Relaxed structures: Tl2PdCl4

In Tl2PdCl4, every Tl atom was replaced by Rb or Cs. Each began in the structure of Tl2PdCl4, and the atoms and the lattice relaxed within its symmetry.

Tl2PdCl4 (P4/mmm), relaxed in PBE (GPAW):
{"group": "P4/mmm", "cell": {"a": 7.247, "c": 4.309}, "sites": [["Cl", "4j", 0.2273, 0.2273, 0], ["Pd", "1a", 0, 0, 0], ["Tl", "2e", 0, 0.5, 0.5]]}

Tl2PdCl4 (P4/mmm), relaxed in PBEsol (VASP):
{"group": "P4/mmm", "cell": {"a": 7.047, "c": 4.145}, "sites": [["Cl", "4j", 0.2297, 0.2297, 0], ["Pd", "1a", 0, 0, 0], ["Tl", "2e", 0, 0.5, 0.5]]}

Tl2PdCl4 (P4/mmm), relaxed in r2SCAN (VASP):
{"group": "P4/mmm", "cell": {"a": 7.164, "c": 4.197}, "sites": [["Cl", "4j", 0.2286, 0.2286, 0], ["Pd", "1a", 0, 0, 0], ["Tl", "2e", 0, 0.5, 0.5]]}

Rb2PdCl4 (P4/mmm), relaxed in PBE (GPAW):
{"group": "P4/mmm", "cell": {"a": 7.349, "c": 4.445}, "sites": [["Cl", "4j", 0.2247, 0.2247, 0], ["Pd", "1a", 0, 0, 0], ["Rb", "2e", 0, 0.5, 0.5]]}

Rb2PdCl4 (P4/mmm), relaxed in r2SCAN (VASP):
{"group": "P4/mmm", "cell": {"a": 7.255, "c": 4.33}, "sites": [["Cl", "4j", 0.2261, 0.2261, 0], ["Pd", "1a", 0, 0, 0], ["Rb", "2e", 0, 0.5, 0.5]]}

Cs2PdCl4 (P4/mmm), relaxed in PBE (GPAW):
{"group": "P4/mmm", "cell": {"a": 7.599, "c": 4.746}, "sites": [["Cl", "4j", 0.2175, 0.2175, 0], ["Cs", "2e", 0, 0.5, 0.5], ["Pd", "1a", 0, 0, 0]]}

Cs2PdCl4 (P4/mmm), held on the lattice of Tl2PdCl4, relaxed in PBE (GPAW):
{"group": "P4/mmm", "cell": {"a": 7.245, "c": 4.31}, "sites": [["Cl", "4j", 0.227, 0.227, 0], ["Cs", "2e", 0, 0.5, 0.5], ["Pd", "1a", 0, 0, 0]]}

Cs2PdCl4 (P4/mmm), held on the lattice of Tl2PdCl4, relaxed in r2SCAN (VASP):
{"group": "P4/mmm", "cell": {"a": 7.169, "c": 4.192}, "sites": [["Cl", "4j", 0.2279, 0.2279, 0], ["Cs", "2e", 0, 0.5, 0.5], ["Pd", "1a", 0, 0, 0]]}
